Relaxed structures: GeSn3O8

One point defect at a time was put into GeSn3O8: Sn vacancy (site 1 of 2); Sn-on-Ge antisite. The perfect cell has 48 atoms. Its lattice was held, and the atoms relaxed.

A neutral Sn vacancy (site 1 of 2) in GeSn3O8 (P2/m), 48-atom cell, spin-polarized, relaxed in PBEsol:
{"group": "C2/m", "cell": {"a": 9.344, "b": 12.564, "c": 10.435, "beta": 115.98}, "sites": [["Ge", "4f", 0.25, 0.25, 0.5], ["Ge", "4i", 0.2496, 0.5, 0.5007], ["O", "4i", 0.0702, 0.5, 0.8369], ["O", "4i", 0.0752, 0, 0.8421], ["O", "4i", 0.1694, 0.5, 0.6349], ["O", "4i", 0.1773, 0, 0.6385], ["O", "8j", 0.0735, 0.2495, 0.8398], ["O", "8j", 0.1148, 0.3739, 0.4107], ["O", "8j", 0.1153, 0.1243, 0.4089], ["O", "8j", 0.1473, 0.3743, 0.0984], ["O", "8j", 0.1525, 0.128, 0.108], ["O", "8j", 0.172, 0.2481, 0.637], ["Sn", "2b", 0, 0.5, 0], ["Sn", "4g", 0, 0.2447, 0], ["Sn", "8j", 0.1211, 0.375, 0.7378], ["Sn", "8j", 0.1224, 0.1238, 0.7412]]}

A neutral Sn-on-Ge antisite in GeSn3O8 (P2/m), 48-atom cell, relaxed in PBEsol:
{"group": "C2/m", "cell": {"a": 9.344, "b": 12.564, "c": 10.435, "beta": 115.98}, "sites": [["Ge", "2d", 0, 0.5, 0.5], ["Ge", "4h", 0, 0.2532, 0.5], ["O", "4i", 0.0766, 0.5, 0.3615], ["O", "4i", 0.0781, 0, 0.3501], ["O", "4i", 0.177, 0, 0.1558], ["O", "4i", 0.1811, 0.5, 0.166], ["O", "8j", 0.0704, 0.2494, 0.356], ["O", "8j", 0.1015, 0.1256, 0.9001], ["O", "8j", 0.1022, 0.3759, 0.9022], ["O", "8j", 0.1349, 0.3759, 0.5898], ["O", "8j", 0.1408, 0.1344, 0.5904], ["O", "8j", 0.1733, 0.2508, 0.1565], ["Sn", "2c", 0, 0, 0.5], ["Sn", "4e", 0.25, 0.25, 0], ["Sn", "4i", 0.2487, 0, 0.9962], ["Sn", "8j", 0.1255, 0.3741, 0.2601], ["Sn", "8j", 0.1307, 0.1258, 0.2567]]}
